Monoclinic CaFeRhP2 from first principles

This crystal was built from CaMnRhP2 (I-4m2) by replacing Mn by Fe, then rearranging the Fe and Rh atoms into a pattern of space group C2.

Method
The geometry is from r2SCAN (VASP, 450 eV cutoff) under symmetry constraints. Single-point runs followed with the hybrid HSEsol (VASP). Values from PBEsol (VASP) follow a separate relaxation.

Computing times, on virtual CPUs of a shared Intel Xeon server
Method | k-points | One run
r2SCAN (VASP) | 7×7×7 | not given
r2SCAN (GPAW) | 7×7×7 | 23 min on 8 CPUs
PBEsol (VASP) | 7×7×7 | not given
r2SCAN-L (VASP) | 7×7×7 | not given
MS2 (VASP) | 7×7×7 | not given
HSEsol (VASP) | 6×6×6 | not given
One run is the wall time to compute the 15-atom cell from scratch, at fixed geometry with those k-points, plus any analysis of its bands, orbitals and charges, which differs between methods. HSEsol (VASP) takes its exact exchange from every second k-point along each axis.

The properties listed below are for a state with no moment on Fe. The formation energy's elemental references include orthorhombic P. HSEsol tends to make a metal's bands too wide and its moments too large, so a GGA is often nearer to measurement. HSEsol is HSE06's screened hybrid on PBEsol in place of PBE. The density of states is a broadened average over interpolated bands, and can be 20% or more from the value at the Fermi level itself.

Structure
data_CaFeRhP2
_symmetry_space_group_name_H-M 'C2'
_symmetry_Int_Tables_number 5
_cell_length_a 5.507
_cell_length_b 16.562
_cell_length_c 5.63
_cell_angle_alpha 90
_cell_angle_beta 118.98
_cell_angle_gamma 90
loop_
_atom_site_label
_atom_site_fract_x
_atom_site_fract_y
_atom_site_fract_z
P1 0.1491 0.496 0.274
P2 0.1093 0.1619 0.2426
P3 0.1325 0.842 0.2615
Ca1 0 0.9992 0
Ca2 0 0.6652 0
Ca3 0 0.3354 0
Fe1 0 0.4176 0.5
Fe2 0 0.0824 0.5
Rh1 0 0.7506 0.5
Fe3 0 0.9166 0.5
Rh2 0 0.5829 0.5
Rh3 0 0.2503 0.5

Stability
At 0 K, the machine-learned potential PET-OMat-S finds no imaginary vibration in a supercell of 60 atoms.

Properties
Property | r2SCAN | HSEsol | PBEsol
Formation energy (eV/atom) | −0.896 | n/a | −0.996
Volume per atom (Å³) | 14.97 | n/a | 14.59
Density of states within 0.4 eV of E_F (states/eV per atom) | 0.42 | 0.21 | 0.50

It has no band gap in r2SCAN, and the states at the Fermi level are mainly Fe d and Rh d. It has none in HSEsol either.